Relaxed structures: Zr2WSiO8

A uniaxial stress strained Zr2WSiO8 along [0001]. Positive strain is tensile. Indices refer to the conventional cell of the ordered crystal (R3m). The atoms and the rest of the lattice relaxed, so that the only stress is the imposed one.

Zr2WSiO8 (R3m), +0.75% uniaxial strain along [0001], relaxed in r2SCAN (VASP):
{"group": "R3m", "cell": {"a": 5.923, "c": 30.84}, "sites": [["O", "3a", 0, 0, 0.1768], ["O", "3a", 0, 0, 0.6906], ["O", "9b", 0.1702, 0.3404, 0.2707], ["O", "9b", 0.1831, 0.3661, 0.7734], ["Si", "3a", 0, 0, 0.1243], ["W", "3a", 0, 0, 0.6297], ["Zr", "3a", 0, 0, 0.2413], ["Zr", "3a", 0, 0, 0.7547]]}

Zr2WSiO8 (R3m), +0.75% uniaxial strain along [0001], relaxed in PBEsol (VASP):
{"group": "R3m", "cell": {"a": 5.919, "c": 30.814}, "sites": [["O", "3a", 0, 0, 0.1772], ["O", "3a", 0, 0, 0.6904], ["O", "9b", 0.1703, 0.3406, 0.2709], ["O", "9b", 0.1824, 0.3647, 0.7733], ["Si", "3a", 0, 0, 0.1244], ["W", "3a", 0, 0, 0.6296], ["Zr", "3a", 0, 0, 0.2414], ["Zr", "3a", 0, 0, 0.7545]]}

Zr2WSiO8 (R3m), +1.5% uniaxial strain along [0001], relaxed in r2SCAN (VASP):
{"group": "R3m", "cell": {"a": 5.903, "c": 31.07}, "sites": [["O", "3a", 0, 0, 0.3096], ["O", "3a", 0, 0, 0.8232], ["O", "9b", 0.007, 0.5035, 0.0626], ["O", "9b", 0.0323, 0.5161, 0.5597], ["Si", "3a", 0, 0, 0.8754], ["W", "3a", 0, 0, 0.3701], ["Zr", "3a", 0, 0, 0.2457], ["Zr", "3a", 0, 0, 0.759]]}

Zr2WSiO8 (R3m), +1.5% uniaxial strain along [0001], relaxed in PBEsol (VASP):
{"group": "R3m", "cell": {"a": 5.898, "c": 31.043}, "sites": [["O", "3a", 0, 0, 0.3098], ["O", "3a", 0, 0, 0.8229], ["O", "9b", 0.0071, 0.5036, 0.0625], ["O", "9b", 0.0308, 0.5154, 0.5598], ["Si", "3a", 0, 0, 0.8753], ["W", "3a", 0, 0, 0.3702], ["Zr", "3a", 0, 0, 0.2459], ["Zr", "3a", 0, 0, 0.7589]]}

Zr2WSiO8 (R3m), +2.25% uniaxial strain along [0001], relaxed in r2SCAN (VASP):
{"group": "R3m", "cell": {"a": 5.882, "c": 31.3}, "sites": [["O", "3a", 0, 0, 0.3098], ["O", "3a", 0, 0, 0.8233], ["O", "9b", 0.0068, 0.5034, 0.0626], ["O", "9b", 0.0317, 0.5159, 0.5595], ["Si", "3a", 0, 0, 0.875], ["W", "3a", 0, 0, 0.37], ["Zr", "3a", 0, 0, 0.2461], ["Zr", "3a", 0, 0, 0.7593]]}

Zr2WSiO8 (R3m), +2.25% uniaxial strain along [0001], relaxed in PBEsol (VASP):
{"group": "R3m", "cell": {"a": 5.877, "c": 31.273}, "sites": [["O", "3a", 0, 0, 0.31], ["O", "3a", 0, 0, 0.8229], ["O", "9b", 0.007, 0.5035, 0.0625], ["O", "9b", 0.0303, 0.5151, 0.5597], ["Si", "3a", 0, 0, 0.875], ["W", "3a", 0, 0, 0.37], ["Zr", "3a", 0, 0, 0.2464], ["Zr", "3a", 0, 0, 0.7592]]}

Zr2WSiO8 (R3m), +2.25% uniaxial strain along [0001], other dimensions held, relaxed in r2SCAN (VASP):
{"group": "R3m", "cell": {"a": 5.944, "c": 31.3}, "sites": [["O", "3a", 0, 0, 0.1769], ["O", "3a", 0, 0, 0.6902], ["O", "9b", 0.1704, 0.3408, 0.2707], ["O", "9b", 0.1828, 0.3656, 0.7737], ["Si", "3a", 0, 0, 0.1248], ["W", "3a", 0, 0, 0.6297], ["Zr", "3a", 0, 0, 0.2412], ["Zr", "3a", 0, 0, 0.7542]]}

Zr2WSiO8 (R3m), +2.25% uniaxial strain along [0001], other dimensions held, relaxed in PBEsol (VASP):
{"group": "R3m", "cell": {"a": 5.94, "c": 31.273}, "sites": [["O", "3a", 0, 0, 0.1772], ["O", "3a", 0, 0, 0.6899], ["O", "9b", 0.1705, 0.341, 0.2708], ["O", "9b", 0.182, 0.3641, 0.7736], ["Si", "3a", 0, 0, 0.1248], ["W", "3a", 0, 0, 0.6296], ["Zr", "3a", 0, 0, 0.2413], ["Zr", "3a", 0, 0, 0.754]]}
